Orthorhombic Ti5Au from first principles

Ti5Au was built from Nb5Au (Cmmm) by replacing Nb by Ta, then replacing Ta by Ti.

The geometry is from r2SCAN (500 eV cutoff) under symmetry constraints. Values from the hybrid HSE06, PBEsol and the machine-learned potential PET-MAD-S 1.6 follow a separate relaxation.

Computing times, on virtual CPUs of a shared AMD EPYC server
Method | k-points | One run
r2SCAN | 8×8×11 | 56 s on 1 CPU
PBEsol | 8×8×11 | 37 s on 1 CPU
r2SCAN+SOC | 8×8×11 | 95 s on 2 CPUs
HSE06 | 7×7×9 | 52 s on 6 CPUs
PET-MAD-S 1.6 | n/a | under 1 s on 1 CPU
One run is the wall time to compute the 6-atom cell from scratch, at fixed geometry with those k-points, plus any analysis of its bands, orbitals and charges, which differs between methods.

The cell's proportions changed by 33% as it relaxed. HSE06 tends to make a metal's bands too wide and its moments too large, so a GGA is often nearer to measurement. The density of states is a broadened average over interpolated bands, and can be 20% or more from the value at the Fermi level itself.

data_Ti5Au
_symmetry_space_group_name_H-M 'Cmmm'
_symmetry_Int_Tables_number 65
_cell_length_a 4.077
_cell_length_b 12.347
_cell_length_c 4.042
_cell_angle_alpha 90
_cell_angle_beta 90
_cell_angle_gamma 90
loop_
_atom_site_label
_atom_site_fract_x
_atom_site_fract_y
_atom_site_fract_z
Ti1 0 0 0
Ti2 0 0.3287 0
Ti3 0 0.1672 0.5
Au1 0 0.5 0.5

Property | r2SCAN | HSE06 | PBEsol | PET-MAD-S 1.6
Formation energy (eV/atom) | −0.169 | −0.135 | −0.176 | −0.198
Volume per atom (Å³) | 16.96 | 16.92 | 16.45 | 16.98
Bulk modulus (GPa) | n/a | n/a | 135 | 112
Density of states at E_F (states/eV per atom) | 1.33 | 0.80 | 1.50 | n/a
Shear modulus (GPa) | n/a | n/a | 30 | 31
Debye temperature from elasticity (K) | n/a | n/a | 267 | 272
Highest phonon at Γ (cm⁻¹) | 278 | 298 | 271 | 243

It has no band gap in r2SCAN, and the states at the Fermi level are mainly Ti d. It has none in HSE06 either.

At 0 K, r2SCAN finds no imaginary vibration at the zone centre.